Computed properties of HfTi2NbN4 (P4mm)

The starting structure is that of TiN (Fm-3m), with 1/4 of the Ti replaced by Hf and 1/4 of the Ti replaced by Nb in one ordered arrangement.

The geometry is from PBEsol (VASP, 520 eV cutoff) under symmetry constraints. Values from the machine-learned potential PET-MAD-S 1.6 follow a separate relaxation.

Computing times, on virtual CPUs of a shared server
Method | k-points | One run
PBEsol (VASP) | 11×11×4 | 2.8 min on 1 CPU
LAK (VASP) | 11×11×4 | 5.7 min on 2 CPUs
PET-MAD-S 1.6 | n/a | under 1 s on 1 CPU
One run is the wall time to compute the 8-atom cell from scratch, at fixed geometry with those k-points, plus any analysis of its bands, orbitals and charges, which differs between methods.

The density of states is a broadened average over interpolated bands, and can be 20% or more from the value at the Fermi level itself. The k-mesh alone can make changes of about 3% in the density of states, so its trend here is hardly resolved.

The crystal is tetragonal (P4mm). Its primitive cell in fractional coordinates:
a, b, c = 3.068, 3.068, 8.667 Å; α, β, γ = 90°, 90°, 90°
N 0 0 0.7554
N 0.5 0.5 0.5059
N 0 0 0.2444
N 0.5 0.5 0.9945
Ti 0 0 0.9964
Ti 0.5 0.5 0.7607
Nb 0.5 0.5 0.2391
Hf 0 0 0.5037

Property | Method and value
Formation energy (eV/atom) | PBEsol gives −1.759, PET-MAD-S 1.6 gives −1.750
Volume per atom (Å³) | PBEsol gives 10.20, PET-MAD-S 1.6 gives 10.49
Bulk modulus (GPa) | PET-MAD-S 1.6 gives 234
Density of states at E_F (states/eV per atom) | PBEsol gives 0.40

It has no band gap in PBEsol, and the states at the Fermi level are mainly Ti d and Nb d.

At 0 K, PET-MAD-S 1.6 finds it unstable, with imaginary vibration in a supercell of 32 atoms (down to 162i cm⁻¹).